Relaxed structures: CaAl2O4

In CaAl2O4, a fraction x of the Al atoms was replaced by In. Every composition used one cell of 14 atoms with 4 of these sites, and the atoms and the lattice relaxed.

CaAl2O4 (P21/m), relaxed in optB86b-vdW (VASP):
{"group": "P2_1/m", "cell": {"a": 5.587, "b": 3.776, "c": 7.075, "beta": 101.4}, "sites": [["Al", "2e", 0.156, 0.25, 0.1128], ["Al", "2e", 0.3461, 0.75, 0.8701], ["Ca", "2e", 0.2312, 0.75, 0.4284], ["O", "2e", 0.0417, 0.75, 0.6955], ["O", "2e", 0.1435, 0.75, 0.075], ["O", "2e", 0.3579, 0.25, 0.9275], ["O", "2e", 0.4431, 0.25, 0.3081]]}

CaAl2O4 (P21/m), relaxed in rMS-RPBEl (VASP):
{"group": "P2_1/m", "cell": {"a": 5.613, "b": 3.816, "c": 7.146, "beta": 101.35}, "sites": [["Al", "2e", 0.1556, 0.25, 0.1115], ["Al", "2e", 0.3467, 0.75, 0.8723], ["Ca", "2e", 0.231, 0.75, 0.4274], ["O", "2e", 0.043, 0.75, 0.6984], ["O", "2e", 0.1432, 0.75, 0.074], ["O", "2e", 0.3581, 0.25, 0.9289], ["O", "2e", 0.4429, 0.25, 0.3051]]}

CaAl2O4 (P21/m), relaxed in LDA (CP2K):
{"group": "P2_1/m", "cell": {"a": 5.503, "b": 3.732, "c": 6.964, "beta": 101.38}, "sites": [["Al", "2e", 0.1559, 0.25, 0.113], ["Al", "2e", 0.3462, 0.75, 0.871], ["Ca", "2e", 0.2313, 0.75, 0.4283], ["O", "2e", 0.0414, 0.75, 0.6955], ["O", "2e", 0.1435, 0.75, 0.0747], ["O", "2e", 0.358, 0.25, 0.9279], ["O", "2e", 0.4428, 0.25, 0.3081]]}

Ca2Al3InO8 (Pm), relaxed in PBEsol (our DFT code):
{"group": "Pm", "cell": {"a": 5.767, "b": 3.853, "c": 7.221, "beta": 101.87}, "sites": [["Al", "1a", 0.1507, 0, 0.1192], ["Al", "1a", 0.6592, 0, 0.1377], ["Al", "1b", 0.8451, 0.5, 0.8888], ["Ca", "1a", 0.7665, 0, 0.5667], ["Ca", "1b", 0.2279, 0.5, 0.4192], ["In", "1b", 0.3427, 0.5, 0.8554], ["O", "1a", 0.3649, 0, 0.956], ["O", "1a", 0.4407, 0, 0.3109], ["O", "1a", 0.8595, 0, 0.9249], ["O", "1a", 0.9597, 0, 0.3057], ["O", "1b", 0.012, 0.5, 0.6768], ["O", "1b", 0.1279, 0.5, 0.0842], ["O", "1b", 0.5777, 0.5, 0.6738], ["O", "1b", 0.6656, 0.5, 0.0808]]}

Ca2Al3InO8 (Pm), relaxed in rMS-RPBEl (VASP):
{"group": "Pm", "cell": {"a": 5.827, "b": 3.911, "c": 7.337, "beta": 101.77}, "sites": [["Al", "1a", 0.1494, 0, 0.117], ["Al", "1a", 0.6583, 0, 0.1358], ["Al", "1b", 0.8455, 0.5, 0.8905], ["Ca", "1a", 0.7676, 0, 0.5688], ["Ca", "1b", 0.2283, 0.5, 0.4177], ["In", "1b", 0.344, 0.5, 0.8586], ["O", "1a", 0.3647, 0, 0.9566], ["O", "1a", 0.44, 0, 0.3073], ["O", "1a", 0.8596, 0, 0.9264], ["O", "1a", 0.9579, 0, 0.3016], ["O", "1b", 0.014, 0.5, 0.6805], ["O", "1b", 0.1267, 0.5, 0.082], ["O", "1b", 0.5785, 0.5, 0.6776], ["O", "1b", 0.6654, 0.5, 0.0796]]}

Ca2Al3InO8 (Pm), relaxed in HSE06 (our DFT code):
{"group": "Pm", "cell": {"a": 5.761, "b": 3.852, "c": 7.238, "beta": 101.88}, "sites": [["Al", "1a", 0.1503, 0, 0.1179], ["Al", "1a", 0.659, 0, 0.1366], ["Al", "1b", 0.8452, 0.5, 0.8897], ["Ca", "1a", 0.7667, 0, 0.5677], ["Ca", "1b", 0.2273, 0.5, 0.4179], ["In", "1b", 0.343, 0.5, 0.8575], ["O", "1a", 0.3648, 0, 0.9562], ["O", "1a", 0.4408, 0, 0.3085], ["O", "1a", 0.8599, 0, 0.9258], ["O", "1a", 0.959, 0, 0.3031], ["O", "1b", 0.0137, 0.5, 0.6797], ["O", "1b", 0.1276, 0.5, 0.0828], ["O", "1b", 0.5771, 0.5, 0.677], ["O", "1b", 0.6656, 0.5, 0.0797]]}

Ca2Al3InO8 (Pm), relaxed in LDA (CP2K):
{"group": "Pm", "cell": {"a": 5.726, "b": 3.816, "c": 7.161, "beta": 101.85}, "sites": [["Al", "1a", 0.1504, 0, 0.1195], ["Al", "1a", 0.6595, 0, 0.1378], ["Al", "1b", 0.8453, 0.5, 0.8892], ["Ca", "1a", 0.7663, 0, 0.5658], ["Ca", "1b", 0.2281, 0.5, 0.4195], ["In", "1b", 0.3423, 0.5, 0.8538], ["O", "1a", 0.3653, 0, 0.9577], ["O", "1a", 0.4397, 0, 0.3111], ["O", "1a", 0.8597, 0, 0.9255], ["O", "1a", 0.96, 0, 0.3053], ["O", "1b", 0.0106, 0.5, 0.6763], ["O", "1b", 0.1273, 0.5, 0.0837], ["O", "1b", 0.5795, 0.5, 0.6736], ["O", "1b", 0.6662, 0.5, 0.081]]}

CaAlInO4 (P21/m), relaxed in PBEsol (our DFT code):
{"group": "P2_1/m", "cell": {"a": 5.992, "b": 3.941, "c": 7.361, "beta": 103.23}, "sites": [["Al", "2e", 0.1488, 0.25, 0.1168], ["Ca", "2e", 0.23, 0.75, 0.4202], ["In", "2e", 0.3381, 0.75, 0.8507], ["O", "2e", 0.0062, 0.75, 0.678], ["O", "2e", 0.1267, 0.75, 0.0839], ["O", "2e", 0.3346, 0.25, 0.9442], ["O", "2e", 0.4236, 0.25, 0.3231]]}

CaAlInO4 (P21/m), relaxed in optB86b-vdW (VASP):
{"group": "P2_1/m", "cell": {"a": 6.03, "b": 3.953, "c": 7.396, "beta": 103.06}, "sites": [["Al", "2e", 0.148, 0.25, 0.1165], ["Ca", "2e", 0.2296, 0.75, 0.421], ["In", "2e", 0.3389, 0.75, 0.8501], ["O", "2e", 0.0072, 0.75, 0.6779], ["O", "2e", 0.126, 0.75, 0.0837], ["O", "2e", 0.3343, 0.25, 0.9445], ["O", "2e", 0.4218, 0.25, 0.323]]}

CaAlInO4 (P21/m), relaxed in rMS-RPBEl (VASP):
{"group": "P2_1/m", "cell": {"a": 6.059, "b": 4.018, "c": 7.457, "beta": 102.88}, "sites": [["Al", "2e", 0.1481, 0.25, 0.1149], ["Ca", "2e", 0.2287, 0.75, 0.4191], ["In", "2e", 0.339, 0.75, 0.8546], ["O", "2e", 0.0085, 0.75, 0.6818], ["O", "2e", 0.1255, 0.75, 0.0814], ["O", "2e", 0.3345, 0.25, 0.9438], ["O", "2e", 0.4219, 0.25, 0.3191]]}

CaAlInO4 (P21/m), relaxed in HSE06 (our DFT code):
{"group": "P2_1/m", "cell": {"a": 5.993, "b": 3.94, "c": 7.395, "beta": 103.5}, "sites": [["Al", "2e", 0.1498, 0.25, 0.1152], ["Ca", "2e", 0.2305, 0.75, 0.4181], ["In", "2e", 0.3369, 0.75, 0.8524], ["O", "2e", 0.0053, 0.75, 0.6817], ["O", "2e", 0.1267, 0.75, 0.0823], ["O", "2e", 0.3346, 0.25, 0.9445], ["O", "2e", 0.4265, 0.25, 0.3196]]}

CaAlInO4 (P21/m), relaxed in LDA (CP2K):
{"group": "P2_1/m", "cell": {"a": 5.961, "b": 3.905, "c": 7.286, "beta": 102.94}, "sites": [["Al", "2e", 0.1472, 0.25, 0.1168], ["Ca", "2e", 0.2298, 0.75, 0.4215], ["In", "2e", 0.3389, 0.75, 0.8489], ["O", "2e", 0.0069, 0.75, 0.6773], ["O", "2e", 0.1256, 0.75, 0.0836], ["O", "2e", 0.3342, 0.25, 0.9454], ["O", "2e", 0.42, 0.25, 0.3238]]}

Ca2AlIn3O8 (Pm), relaxed in PBEsol (our DFT code):
{"group": "Pm", "cell": {"a": 6.065, "b": 4.095, "c": 7.502, "beta": 102.66}, "sites": [["Al", "1b", 0.8388, 0.5, 0.8721], ["Ca", "1a", 0.768, 0, 0.5801], ["Ca", "1b", 0.2273, 0.5, 0.4393], ["In", "1a", 0.1526, 0, 0.1213], ["In", "1a", 0.6665, 0, 0.1444], ["In", "1b", 0.3414, 0.5, 0.8541], ["O", "1a", 0.3616, 0, 0.9275], ["O", "1a", 0.4498, 0, 0.3387], ["O", "1a", 0.8471, 0, 0.9003], ["O", "1a", 0.9807, 0, 0.3458], ["O", "1b", 0.0103, 0.5, 0.6813], ["O", "1b", 0.1159, 0.5, 0.0621], ["O", "1b", 0.572, 0.5, 0.6758], ["O", "1b", 0.668, 0.5, 0.0571]]}

Ca2AlIn3O8 (Pm), relaxed in rMS-RPBEl (VASP):
{"group": "Pm", "cell": {"a": 6.142, "b": 4.167, "c": 7.616, "beta": 102.67}, "sites": [["Al", "1b", 0.8391, 0.5, 0.8745], ["Ca", "1a", 0.7682, 0, 0.5813], ["Ca", "1b", 0.2278, 0.5, 0.4366], ["In", "1a", 0.1522, 0, 0.1188], ["In", "1a", 0.666, 0, 0.1416], ["In", "1b", 0.3415, 0.5, 0.8563], ["O", "1a", 0.3611, 0, 0.9267], ["O", "1a", 0.4496, 0, 0.3349], ["O", "1a", 0.8475, 0, 0.903], ["O", "1a", 0.9795, 0, 0.3421], ["O", "1b", 0.0104, 0.5, 0.6857], ["O", "1b", 0.116, 0.5, 0.0623], ["O", "1b", 0.5731, 0.5, 0.6797], ["O", "1b", 0.6679, 0.5, 0.0565]]}

Ca2AlIn3O8 (Pm), relaxed in HSE06 (our DFT code):
{"group": "Pm", "cell": {"a": 6.073, "b": 4.092, "c": 7.527, "beta": 102.86}, "sites": [["Al", "1b", 0.8384, 0.5, 0.8736], ["Ca", "1a", 0.7686, 0, 0.5812], ["Ca", "1b", 0.2272, 0.5, 0.4379], ["In", "1a", 0.1528, 0, 0.1197], ["In", "1a", 0.6667, 0, 0.1425], ["In", "1b", 0.3412, 0.5, 0.8553], ["O", "1a", 0.3609, 0, 0.9281], ["O", "1a", 0.4511, 0, 0.3347], ["O", "1a", 0.8474, 0, 0.9022], ["O", "1a", 0.9801, 0, 0.3419], ["O", "1b", 0.0107, 0.5, 0.685], ["O", "1b", 0.1163, 0.5, 0.0624], ["O", "1b", 0.5707, 0.5, 0.6791], ["O", "1b", 0.6679, 0.5, 0.0564]]}

Ca2AlIn3O8 (Pm), relaxed in LDA (CP2K):
{"group": "Pm", "cell": {"a": 6.032, "b": 4.059, "c": 7.456, "beta": 102.53}, "sites": [["Al", "1b", 0.8388, 0.5, 0.8716], ["Ca", "1a", 0.768, 0, 0.5801], ["Ca", "1b", 0.2281, 0.5, 0.4398], ["In", "1a", 0.1521, 0, 0.1221], ["In", "1a", 0.6669, 0, 0.1459], ["In", "1b", 0.341, 0.5, 0.8521], ["O", "1a", 0.3623, 0, 0.9279], ["O", "1a", 0.4485, 0, 0.3403], ["O", "1a", 0.8469, 0, 0.9003], ["O", "1a", 0.9814, 0, 0.3477], ["O", "1b", 0.0092, 0.5, 0.6808], ["O", "1b", 0.1144, 0.5, 0.0599], ["O", "1b", 0.5742, 0.5, 0.6753], ["O", "1b", 0.6682, 0.5, 0.0562]]}

CaIn2O4 (P21/m), relaxed in PBEsol (our DFT code):
{"group": "P2_1/m", "cell": {"a": 6.293, "b": 4.327, "c": 7.274, "beta": 94.78}, "sites": [["Ca", "2e", 0.2763, 0.75, 0.4297], ["In", "2e", 0.1322, 0.25, 0.129], ["In", "2e", 0.3643, 0.75, 0.8628], ["O", "2e", 0.0916, 0.75, 0.6745], ["O", "2e", 0.1414, 0.75, 0.093], ["O", "2e", 0.3676, 0.25, 0.9299], ["O", "2e", 0.4059, 0.25, 0.3472]]}

CaIn2O4 (P21/m), relaxed in rMS-RPBEl (VASP):
{"group": "P2_1/m", "cell": {"a": 6.352, "b": 4.395, "c": 7.419, "beta": 95.36}, "sites": [["Ca", "2e", 0.2696, 0.75, 0.4283], ["In", "2e", 0.1354, 0.25, 0.1254], ["In", "2e", 0.3619, 0.75, 0.864], ["O", "2e", 0.0855, 0.75, 0.6773], ["O", "2e", 0.1411, 0.75, 0.0913], ["O", "2e", 0.3681, 0.25, 0.9292], ["O", "2e", 0.4088, 0.25, 0.3429]]}

CaIn2O4 (P21/m), relaxed in HSE06 (our DFT code):
{"group": "P2_1/m", "cell": {"a": 6.302, "b": 4.307, "c": 7.325, "beta": 94.73}, "sites": [["Ca", "2e", 0.2733, 0.75, 0.4307], ["In", "2e", 0.1325, 0.25, 0.1282], ["In", "2e", 0.3644, 0.75, 0.8638], ["O", "2e", 0.0923, 0.75, 0.6782], ["O", "2e", 0.1402, 0.75, 0.0911], ["O", "2e", 0.368, 0.25, 0.9319], ["O", "2e", 0.4056, 0.25, 0.3431]]}

CaIn2O4 (P21/m), relaxed in LDA (CP2K):
{"group": "P2_1/m", "cell": {"a": 6.234, "b": 4.278, "c": 7.281, "beta": 96.04}, "sites": [["Ca", "2e", 0.2685, 0.75, 0.43], ["In", "2e", 0.1366, 0.25, 0.1289], ["In", "2e", 0.3609, 0.75, 0.8597], ["O", "2e", 0.0803, 0.75, 0.6714], ["O", "2e", 0.1432, 0.75, 0.0908], ["O", "2e", 0.3668, 0.25, 0.9291], ["O", "2e", 0.4117, 0.25, 0.3479]]}
